Crystal record: CoPtNi2Si4 (Amm2)

CoPtNi2Si4 was built from CoPtNi2Al4 (I4mm; itself made from NiAl by substitution) by replacing Al by Si, then rearranging the Co and Ni atoms into a pattern of space group Amm2.

We optimised the atoms and lattice with plane-wave r2SCAN in our DFT code, keeping the symmetry. We then ran the hybrid HSE06 (our DFT code) on the result. For comparison we relaxed it with PBEsol (our DFT code).

Computing times, on virtual CPUs of a shared AMD EPYC server
Method | k-points | One run
r2SCAN (our DFT code) | 6×6×6 | 3 min on 1 CPU
r2SCAN (VASP) | 6×6×6 | not given
PBEsol (our DFT code) | 6×6×6 | 1.7 min on 1 CPU
LAK (VASP) | 6×6×6 | not given
HSE06 (our DFT code) | 6×6×6 | 4.8 min on 8 CPUs
HISS (our DFT code) | 6×6×6 | 3.6 min on 8 CPUs
One run is the wall time to compute the 16-atom cell from scratch, at fixed geometry with those k-points, plus any analysis of its bands, orbitals and charges, which differs between methods.

A machine-learned potential finds that this structure, once disturbed, distorts and gains at least 26 meV per atom. The properties listed below are for a state with no moment on Co or Ni. HSE06 tends to make a metal's bands too wide and its moments too large, so a GGA is often nearer to measurement. The density of states is a broadened average over interpolated bands, and can be 20% or more from the value at the Fermi level itself.

Orthorhombic, Amm2 (No. 38), with a = 5.182 Å, b = 5.182 Å, c = 14.317 Å
Si 8f (0.250, 0.250, 0.3837), 8f (0.249, 0.251, 0.1117)
Co 2a (0, 0, 0.4758), 2b (1/2, 0, 0.7945)
Ni 2b (1/2, 0, 0.9855), 2a (0, 0, 0.0133), 2b (1/2, 0, 0.5137), 2a (0, 0, 0.2866)
Pt 2a (0, 0, 0.7246), 2b (1/2, 0, 0.2246)

Method | Formation energy (eV/atom) | Volume per atom (Å³) | Density of states within 0.4 eV of E_F (states/eV per atom)
r2SCAN | −0.274 | 12.02 | 0.34
HSE06 | n/a | n/a | 0.22
PBEsol | −0.415 | 11.93 | 0.39

It has no band gap in r2SCAN. It has none in HSE06 or HISS either. The tight-binding model GFN1-xTB has no result, as it relaxes the crystal to another structure.

At 0 K, PBEsol finds it unstable, with imaginary vibration at the zone centre (down to 84i cm⁻¹). In r2SCAN another ordering, of space group Amm2, lies 23 meV/atom lower.